Computed properties of Mg6InGa5 (C2/m)

The starting structure is a calculated one from the Alexandria database (agm006100797).

Method
r2SCAN: meta-GGA DFT (our DFT code), gave the structure
PBEsol: plane-wave DFT (our DFT code), relaxed for itself
PET-MAD-S 1.6: machine-learned potential, relaxed for itself
mTASK: meta-GGA DFT (VASP), at the r2SCAN geometry

Computing times, on virtual CPUs of a shared AMD EPYC server
Method | k-points | One run
r2SCAN (our DFT code) | 4×4×8 | 77 s on 1 CPU
r2SCAN (VASP) | 4×4×8 | not given
PBEsol (our DFT code) | 4×4×8 | 54 s on 1 CPU
mTASK (VASP) | 4×4×8 | not given
r2SCAN+D3(BJ) (our DFT code) | 4×4×8 | 70 s on 4 CPUs
HSE06 (our DFT code) | 4×4×8 | 72 s on 6 CPUs
HSEsol (our DFT code) | 4×4×8 | 62 s on 6 CPUs
PET-MAD-S 1.6 | n/a | under 1 s on 1 CPU
One run is the wall time to compute the 12-atom cell from scratch, at fixed geometry with those k-points, plus any analysis of its bands, orbitals and charges, which differs between methods.

mTASK is a more strongly nonlocal form of the meta-GGA TASK, made for the gaps of low-dimensional materials. The density of states is a broadened average over interpolated bands, and can be 20% or more from the value at the Fermi level itself.

Properties
Property | r2SCAN | PBEsol | PET-MAD-S 1.6 | mTASK
Formation energy (eV/atom) | −0.119 | −0.132 | −0.129 | n/a
Volume per atom (Å³) | 19.15 | 19.13 | 19.19 | n/a
Bulk modulus (GPa) | n/a | 50 | 52 | n/a
Density of states within 0.4 eV of E_F (states/eV per atom) | 0.32 | 0.34 | n/a | 0.27
Highest phonon at Γ (cm⁻¹) | n/a | 257 | 254 | n/a

It has no band gap in r2SCAN. It has none in HSE06 or HSEsol either.

Stability
At 0 K, PET-MAD-S 1.6 finds it unstable, with imaginary vibration in a supercell of 24 atoms (down to 35i cm⁻¹).

Structure
The crystal is monoclinic (C2/m). Its primitive cell in extended XYZ format, in Å:
12
Lattice="4.6962 -6.4387 0.0166 4.6962 6.4387 0.0166 -2.075 0 3.7926" pbc="T T T"
Mg 0.925 0 2.921
Mg 6.392 0 0.905
Mg 5.412 -2.175 2.833
Mg 1.905 2.175 0.992
Mg 1.905 -2.175 0.992
Mg 5.412 2.175 2.833
Ga 3.659 0 1.913
Ga 4.696 -2.245 0.017
Ga 4.696 2.245 0.017
Ga 3.659 -4.323 1.913
Ga 3.659 4.323 1.913
In 0 0 0